Relaxed structures: Ti2NbCN2

Films of Ti2NbCN2 with (100) faces were cut to different thicknesses. Each has the bulk's composition, and bare surfaces. The in-plane lattice was held at the bulk's, and all atoms relaxed.

Ti2NbCN2 (I4mm), relaxed in r2SCAN+D3(BJ)-ATM:
{"group": "I4mm", "cell": {"a": 3.051, "c": 13.006}, "sites": [["C", "2a", 0, 0, 0.8309], ["N", "2a", 0, 0, 0.1675], ["N", "2a", 0, 0, 0.5016], ["Nb", "2a", 0, 0, 0.9945], ["Ti", "2a", 0, 0, 0.3317], ["Ti", "2a", 0, 0, 0.6739]]}

The (100) surface of Ti2NbCN2 (I4mm), 4.6 Å film, relaxed in r2SCAN:
18
Lattice="13.0383 0 0 0 3.0568 0 0 0 16.0366" pbc="T T F"
N 0.055 1.528 6.542
C 4.369 1.528 6.45
Nb 6.426 1.528 6.598
N 8.804 1.528 6.569
Ti 10.776 1.528 6.648
Ti 2.177 1.528 6.696
N 2.213 0 8.018
Ti 4.336 0 8.018
N 6.508 0 8.018
Ti 8.69 0 8.018
C 10.837 0 8.018
Nb 13.028 0 8.018
Ti 2.177 1.528 9.341
Nb 6.426 1.528 9.438
Ti 10.776 1.528 9.389
N 0.055 1.528 9.495
N 8.804 1.528 9.467
C 4.369 1.528 9.586

The (100) surface of Ti2NbCN2 (I4mm), 4.6 Å film, relaxed in PBEsol:
18
Lattice="12.929 0 0 0 3.0366 0 0 0 16.0366" pbc="T T F"
N 0.019 1.518 6.534
C 4.329 1.518 6.462
Nb 6.444 1.518 6.616
N 8.691 1.518 6.55
Ti 2.152 1.518 6.695
Ti 10.703 1.518 6.655
N 2.192 0 8.018
Ti 4.307 0 8.018
N 6.455 0 8.018
Ti 8.617 0 8.018
C 10.737 0 8.018
Nb 12.914 0 8.018
Ti 2.152 1.518 9.341
Nb 6.444 1.518 9.421
Ti 10.703 1.518 9.381
N 0.019 1.518 9.503
N 8.691 1.518 9.486
C 4.329 1.518 9.574

The (100) surface of Ti2NbCN2 (I4mm), 4.6 Å film, relaxed in r2SCAN+D3(BJ)-ATM:
18
Lattice="13.0058 0 0 0 3.0505 0 0 0 16.0366" pbc="T T F"
C 4.357 1.525 6.45
N 0.041 1.525 6.539
Nb 6.419 1.525 6.599
N 8.779 1.525 6.567
Ti 10.756 1.525 6.649
Ti 2.171 1.525 6.694
N 2.207 0 8.018
Ti 4.326 0 8.018
N 6.493 0 8.018
Ti 8.67 0 8.018
C 10.81 0 8.018
Nb 12.997 0 8.018
Ti 2.171 1.525 9.342
Nb 6.419 1.525 9.437
Ti 10.756 1.525 9.388
N 0.041 1.525 9.498
N 8.779 1.525 9.469
C 4.357 1.525 9.587

The (100) surface of Ti2NbCN2 (I4mm), 6.1 Å film, relaxed in r2SCAN:
24
Lattice="13.0383 0 0 0 3.0568 0 0 0 17.5549" pbc="T T F"
C 4.316 1.528 6.478
N 8.807 1.528 6.537
N 0.049 1.528 6.574
Nb 6.38 1.528 6.59
Ti 10.851 1.528 6.642
Ti 2.202 1.528 6.758
Ti 8.73 0 7.825
N 6.519 0 7.936
C 10.845 0 7.949
N 2.189 0 8.021
Ti 4.325 0 7.97
Nb 13.017 0 8.008
Nb 6.498 1.528 9.547
N 8.708 1.528 9.534
N 0 1.528 9.619
C 4.326 1.528 9.606
Ti 10.844 1.528 9.585
Ti 2.211 1.528 9.73
Ti 8.721 0 10.797
Ti 4.332 0 10.913
N 2.287 0 11.018
N 6.568 0 10.981
Nb 12.899 0 10.965
C 10.835 0 11.077

The (100) surface of Ti2NbCN2 (I4mm), 6.1 Å film, relaxed in PBEsol:
24
Lattice="12.929 0 0 0 3.0366 0 0 0 17.5549" pbc="T T F"
N 0.01 1.518 6.543
C 4.316 1.518 6.472
N 8.677 1.518 6.573
Ti 2.211 1.518 6.702
Nb 6.433 1.518 6.652
Ti 10.686 1.518 6.68
Ti 4.303 0 7.939
N 2.183 0 7.978
N 6.469 0 7.995
Ti 8.635 0 7.981
C 10.741 0 7.991
Nb 12.911 0 7.958
N 0.005 1.518 9.56
Ti 2.171 1.518 9.574
C 4.276 1.518 9.564
Nb 6.446 1.518 9.597
N 8.647 1.518 9.577
Ti 10.767 1.518 9.616
Ti 4.221 0 10.875
Ti 8.676 0 10.853
Nb 12.897 0 10.903
N 2.212 0 10.982
N 6.475 0 11.012
C 10.78 0 11.083

The (100) surface of Ti2NbCN2 (I4mm), 6.1 Å film, relaxed in r2SCAN+D3(BJ)-ATM:
24
Lattice="13.0058 0 0 0 3.0505 0 0 0 17.5549" pbc="T T F"
C 4.319 1.525 6.475
N 0.044 1.525 6.561
Nb 6.395 1.525 6.609
N 8.763 1.525 6.551
Ti 10.792 1.525 6.648
Ti 2.21 1.525 6.738
Ti 8.702 0 7.877
N 2.187 0 8.007
Ti 4.319 0 7.963
N 6.507 0 7.96
C 10.813 0 7.957
Nb 12.983 0 7.986
N 8.69 1.525 9.548
N 0.004 1.525 9.595
C 4.31 1.525 9.598
Nb 6.48 1.525 9.569
Ti 10.822 1.525 9.592
Ti 2.199 1.525 9.678
Ti 8.713 0 10.817
Ti 4.289 0 10.906
Nb 12.898 0 10.946
N 2.261 0 11.004
N 6.547 0 10.994
C 10.822 0 11.08

The (100) surface of Ti2NbCN2 (I4mm), 7.6 Å film, relaxed in r2SCAN:
30
Lattice="13.0383 0 0 0 3.0568 0 0 0 19.0732" pbc="T T F"
C 4.34 1.528 6.444
N 0.024 1.528 6.548
Nb 6.422 1.528 6.581
N 8.778 1.528 6.577
Ti 2.27 1.528 6.736
Ti 10.774 1.528 6.667
Ti 8.694 0 7.901
Nb 13.006 0 7.856
N 2.21 0 8.009
Ti 4.358 0 7.967
N 6.526 0 7.993
C 10.826 0 7.983
N 0.011 1.528 9.537
Ti 2.248 1.528 9.537
C 4.336 1.528 9.537
Nb 6.475 1.528 9.537
N 8.701 1.528 9.537
Ti 10.829 1.528 9.537
N 2.21 0 11.064
Ti 4.358 0 11.107
N 6.526 0 11.08
C 10.826 0 11.09
Ti 8.694 0 11.172
Nb 13.006 0 11.217
Ti 2.27 1.528 12.337
Ti 10.774 1.528 12.406
N 0.024 1.528 12.525
Nb 6.422 1.528 12.492
N 8.778 1.528 12.496
C 4.34 1.528 12.629

The (100) surface of Ti2NbCN2 (I4mm), 7.6 Å film, relaxed in PBEsol:
30
Lattice="12.929 0 0 0 3.0366 0 0 0 19.0732" pbc="T T F"
C 4.307 1.518 6.463
N 12.924 1.518 6.549
Nb 6.415 1.518 6.614
N 8.691 1.518 6.57
Ti 2.231 1.518 6.745
Ti 10.699 1.518 6.683
Ti 8.617 0 7.918
Nb 12.911 0 7.886
N 2.196 0 8.021
Ti 4.317 0 7.978
N 6.462 0 8.003
C 10.735 0 8
N 0.003 1.518 9.537
Ti 2.205 1.518 9.537
C 4.3 1.518 9.537
Nb 6.441 1.518 9.537
N 8.639 1.518 9.537
Ti 10.732 1.518 9.537
N 2.196 0 11.053
Ti 4.317 0 11.095
N 6.462 0 11.07
C 10.735 0 11.073
Ti 8.617 0 11.156
Nb 12.911 0 11.187
Ti 2.231 1.518 12.328
Ti 10.699 1.518 12.39
Nb 6.415 1.518 12.459
N 8.691 1.518 12.503
N 12.924 1.518 12.524
C 4.307 1.518 12.61

The (100) surface of Ti2NbCN2 (I4mm), 7.6 Å film, relaxed in r2SCAN+D3(BJ)-ATM:
30
Lattice="13.0058 0 0 0 3.0505 0 0 0 19.0732" pbc="T T F"
C 4.328 1.525 6.447
N 0.022 1.525 6.548
Nb 6.411 1.525 6.584
N 8.754 1.525 6.578
Ti 2.26 1.525 6.738
Ti 10.75 1.525 6.671
Ti 8.672 0 7.908
Nb 12.975 0 7.862
N 2.205 0 8.013
Ti 4.346 0 7.97
N 6.51 0 7.997
C 10.799 0 7.987
N 0.011 1.525 9.537
Ti 2.239 1.525 9.537
C 4.324 1.525 9.537
Nb 6.46 1.525 9.537
N 8.68 1.525 9.537
Ti 10.804 1.525 9.537
N 2.205 0 11.061
Ti 4.346 0 11.103
N 6.51 0 11.077
C 10.799 0 11.086
Ti 8.672 0 11.165
Nb 12.975 0 11.211
Ti 2.26 1.525 12.335
Ti 10.75 1.525 12.402
N 0.022 1.525 12.525
Nb 6.411 1.525 12.489
N 8.754 1.525 12.495
C 4.328 1.525 12.627

The (100) surface of Ti2NbCN2 (I4mm), 9.1 Å film, relaxed in r2SCAN:
36
Lattice="13.0383 0 0 0 3.0568 0 0 0 20.5915" pbc="T T F"
N 0.068 1.528 6.505
C 4.342 1.528 6.454
Nb 6.411 1.528 6.632
N 8.761 1.528 6.557
Ti 10.747 1.528 6.607
Ti 2.285 1.528 6.728
Nb 13.001 0 7.808
Ti 8.706 0 7.904
C 10.829 0 7.944
N 2.206 0 8.039
Ti 4.35 0 8.024
N 6.522 0 7.979
N 0.014 1.528 9.526
Ti 2.254 1.528 9.538
Nb 6.462 1.528 9.519
N 8.701 1.528 9.528
Ti 10.84 1.528 9.491
C 4.329 1.528 9.577
C 10.849 0 11.015
N 2.182 0 11.063
Ti 4.321 0 11.101
N 6.533 0 11.065
Ti 8.773 0 11.053
Nb 12.981 0 11.072
N 0.003 1.528 12.612
C 4.31 1.528 12.647
N 8.725 1.528 12.552
Ti 10.869 1.528 12.568
Ti 2.187 1.528 12.687
Nb 6.482 1.528 12.784
Ti 8.804 0 13.864
N 2.241 0 14.035
Ti 4.227 0 13.985
Nb 12.93 0 13.96
N 6.587 0 14.086
C 10.861 0 14.137

The (100) surface of Ti2NbCN2 (I4mm), 9.1 Å film, relaxed in PBEsol:
36
Lattice="12.929 0 0 0 3.0366 0 0 0 20.5915" pbc="T T F"
N 0.027 1.518 6.515
C 4.31 1.518 6.462
N 8.679 1.518 6.564
Ti 10.673 1.518 6.645
Ti 2.245 1.518 6.73
Nb 6.403 1.518 6.658
Nb 12.907 0 7.847
Ti 8.627 0 7.943
N 2.193 0 8.038
Ti 4.31 0 8.02
N 6.461 0 7.994
C 10.738 0 7.98
N 0.01 1.518 9.533
Ti 2.218 1.518 9.53
Nb 6.423 1.518 9.525
N 8.635 1.518 9.543
Ti 10.745 1.518 9.51
C 4.292 1.518 9.562
N 2.171 0 11.048
C 10.757 0 11.029
Ti 4.281 0 11.082
N 6.475 0 11.058
Ti 8.683 0 11.062
Nb 12.888 0 11.066
Ti 2.163 1.518 12.649
C 4.274 1.518 12.611
N 8.657 1.518 12.554
Ti 10.774 1.518 12.571
N 12.925 1.518 12.597
Nb 6.442 1.518 12.745
Ti 4.208 0 13.946
Ti 8.709 0 13.861
Nb 12.867 0 13.934
N 2.215 0 14.027
N 6.492 0 14.076
C 10.774 0 14.129

The (100) surface of Ti2NbCN2 (I4mm), 9.1 Å film, relaxed in r2SCAN+D3(BJ)-ATM:
36
Lattice="13.0058 0 0 0 3.0505 0 0 0 20.5915" pbc="T T F"
N 0.065 1.525 6.509
C 4.329 1.525 6.456
Nb 6.399 1.525 6.634
N 8.739 1.525 6.559
Ti 10.724 1.525 6.614
Ti 2.274 1.525 6.731
Nb 12.97 0 7.818
Ti 8.685 0 7.912
N 2.2 0 8.043
Ti 4.338 0 8.027
N 6.506 0 7.983
C 10.802 0 7.952
N 0.014 1.525 9.529
Ti 2.246 1.525 9.54
Nb 6.447 1.525 9.52
N 8.68 1.525 9.529
Ti 10.814 1.525 9.494
C 4.318 1.525 9.576
C 10.82 0 11.016
N 2.177 0 11.062
Ti 4.311 0 11.097
N 6.517 0 11.063
Ti 8.749 0 11.052
Nb 12.95 0 11.072
N 8.703 1.525 12.548
N 0.003 1.525 12.609
C 4.299 1.525 12.64
Ti 10.841 1.525 12.565
Ti 2.182 1.525 12.679
Nb 6.467 1.525 12.773
Ti 8.777 0 13.861
N 2.236 0 14.032
Ti 4.222 0 13.977
Nb 12.901 0 13.957
N 6.568 0 14.083
C 10.832 0 14.136
